Crystal record: Sr2TiAlO6 (Fm-3m)

The starting structure is a calculated one from the Alexandria database (agm002229619).

Method
The geometry is from r2SCAN (our DFT code, 500 eV cutoff) under symmetry constraints. Values from PBEsol (our DFT code) follow a separate relaxation.

Computing times, on virtual CPUs of a shared AMD EPYC server
Method | k-points | One run
r2SCAN (our DFT code) | 7×7×7 | 22 s on 1 CPU
PBEsol (our DFT code) | 7×7×7 | 23 s on 1 CPU
OFR2 (VASP) | 7×7×7 | not given
SCAN (VASP) | 7×7×7 | not given
HSE06 (our DFT code) | 7×7×7 | 54 s on 4 CPUs
HISS (our DFT code) | 7×7×7 | 50 s on 4 CPUs
One run is the wall time to compute the 10-atom cell from scratch, at fixed geometry with those k-points, plus any analysis of its bands, orbitals and charges, which differs between methods.

The resistivity is only the part that phonons cause in a perfect, ordered crystal, by the Boltzmann equation with harmonic phonons and no thermal expansion. In tests, half of 74 compounds measured 1.1 to 2 times r2SCAN's value, or 1.2 to 2.1 times PBEsol's, in part from their defects. A quarter measured more, carbides often several times as much, and a few about a third less than was computed. Oxides are less sure: in IrO₂, both functionals give only about a quarter of a clean crystal's value.

Structure
The crystal is cubic (Fm-3m). Its primitive cell in POSCAR format:
Sr2TiAlO6
1.0
0 3.8514 3.8514
3.8514 0 3.8514
3.8514 3.8514 0
O Al Ti Sr
6 1 1 2
Direct
0.7534 0.2466 0.2466
0.2466 0.7534 0.7534
0.2466 0.7534 0.2466
0.7534 0.2466 0.7534
0.2466 0.2466 0.7534
0.7534 0.7534 0.2466
0 0 0
0.5 0.5 0.5
0.25 0.25 0.25
0.75 0.75 0.75

Stability
At 0 K, r2SCAN finds no imaginary vibration in a supercell of 80 atoms, though the machine-learned potential MACE-MPA-0 finds it unstable, with imaginary vibration in a supercell of 80 atoms (down to 134i cm⁻¹).

Properties
Property | Method and value
Formation energy (eV/atom) | r2SCAN gives −3.168, PBEsol gives −2.995
Volume per atom (Å³) | r2SCAN gives 11.43, PBEsol gives 11.32
Resistivity from phonons at 300 K (mean over directions), in μΩ cm | r2SCAN gives 30.5, PBEsol gives 29.6
Bulk modulus (GPa) | PBEsol gives 173

It has no band gap in r2SCAN, and the states at the Fermi level are mainly O p. It has none in HSE06 or HISS either.